Computed properties of SrCaAlNbO6 (F-43m)

SrCaAlNbO6 was modelled from Sr2AlNbO6 (Fm-3m) by replacing 50% of the Sr by Ca in an ordered pattern.

Method
We optimised the atoms and lattice with plane-wave HSE06 in our DFT code, keeping the symmetry. For comparison we relaxed it with r2SCAN (our DFT code) and the machine-learned potential MACE-MPA-0.

Computing times, on virtual CPUs of a shared AMD EPYC server
Method | k-points | One run
HSE06 (our DFT code) | 5×5×5 | 48 s on 2 CPUs
r2SCAN (our DFT code) | 5×5×5 | 22 s on 1 CPU
r2SCAN+D3(BJ)-ATM (our DFT code) | 5×5×5 | 13 s on 1 CPU
TM (VASP) | 5×5×5 | not given
B1WC (VASP) | 3×3×3 | not given
MACE-MPA-0 | n/a | under 1 s on 1 CPU
One run is the wall time to compute the 10-atom cell from scratch, at fixed geometry with those k-points, plus any analysis of its bands, orbitals and charges, which differs between methods. Semilocal runs correct the energies, forces and stresses of B1WC (VASP) for a coarse k-mesh, and a single run's time leaves them out.

A machine-learned potential finds that this structure, once disturbed, distorts and gains at least 18 meV per atom.

Structure
The crystal is cubic (F-43m). Its primitive cell in POSCAR format:
SrCaAlNbO6
1.0
0 3.857 3.857
3.857 0 3.857
3.857 3.857 0
O Al Ca Sr Nb
6 1 1 1 1
Direct
0.7543 0.2457 0.2457
0.2457 0.7543 0.7543
0.2457 0.7543 0.2457
0.7543 0.2457 0.7543
0.2457 0.2457 0.7543
0.7543 0.7543 0.2457
0 0 0
0.25 0.25 0.25
0.75 0.75 0.75
0.5 0.5 0.5

Nb has 6 O at 1.96 Å; Al has 6 O at 1.90 Å.

Stability
At 0 K, HSE06 finds it unstable, with imaginary vibration at the zone centre (down to 139i cm⁻¹).

Properties
Property | HSE06 | r2SCAN | MACE-MPA-0
Band gap (eV) | 4.60 | 3.50 | n/a
Formation energy (eV/atom) | −3.075 | −3.264 | −3.084
Volume per atom (Å³) | 11.48 | 11.54 | 11.94
Bulk modulus (GPa) | n/a | n/a | 168
Harmonic-mean electron mass (m_e) | n/a | 0.907 | n/a

In HSE06 the gap is direct.